Crystal record: Pt2In3Ga (Pn-3m)

This crystal was derived from PtIn2 (Fm-3m) by replacing 25% of the In by Ga in an ordered pattern.

We optimised the atoms and lattice with plane-wave r2SCAN in VASP, keeping the symmetry. For comparison we relaxed it with PBEsol (GPAW), the machine-learned potential PET-OMat-S and N12 (VASP).

Computing times, on virtual CPUs of a shared Intel Xeon server
Method | k-points | One run
r2SCAN (VASP) | 5×5×5 | not given
PBEsol (GPAW) | 5×5×5 | 1.8 min on 2 CPUs
N12 (VASP) | 5×5×5 | not given
PET-OMat-S | n/a | under 1 s on 1 CPU
One run is the wall time to compute the 12-atom cell from scratch, at fixed geometry with those k-points, plus any analysis of its bands, orbitals and charges, which differs between methods.

In a related crystal, the density of states within 0.4 eV of E_F still moved on a denser k-mesh. N12 is a nonseparable gradient functional of the Minnesota family, fitted to molecules and solids. The density of states is a broadened average over interpolated bands, and can be 20% or more from the value at the Fermi level itself. The k-mesh alone can make changes of about 3% in the density of states, so its trend here is hardly resolved.

Formation energy (eV/atom): r2SCAN gives −0.570, PBEsol gives −0.481, PET-OMat-S gives −0.475, N12 gives −0.409
Volume per atom (Å³): r2SCAN gives 20.92, PBEsol gives 20.49, PET-OMat-S gives 21.64, N12 gives 20.69
Bulk modulus (GPa): PET-OMat-S gives 88
Density of states within 0.4 eV of E_F (states/eV per atom): r2SCAN gives 0.33, PBEsol gives 0.35, N12 gives 0.36

It has no band gap in r2SCAN.

At 0 K, PET-OMat-S finds no imaginary vibration at the zone centre. Its r2SCAN energy of mixing from PtIn2 and PtGa2 in the Fm-3m structure is +45 meV/atom.

The crystal is cubic, Pn-3m (No. 224, origin choice 1), with a = 6.308 Å. Its sites are In 6d (0, 0, 1/2); Ga 2a (0, 0, 0); Pt 4b (1/4, 1/4, 1/4).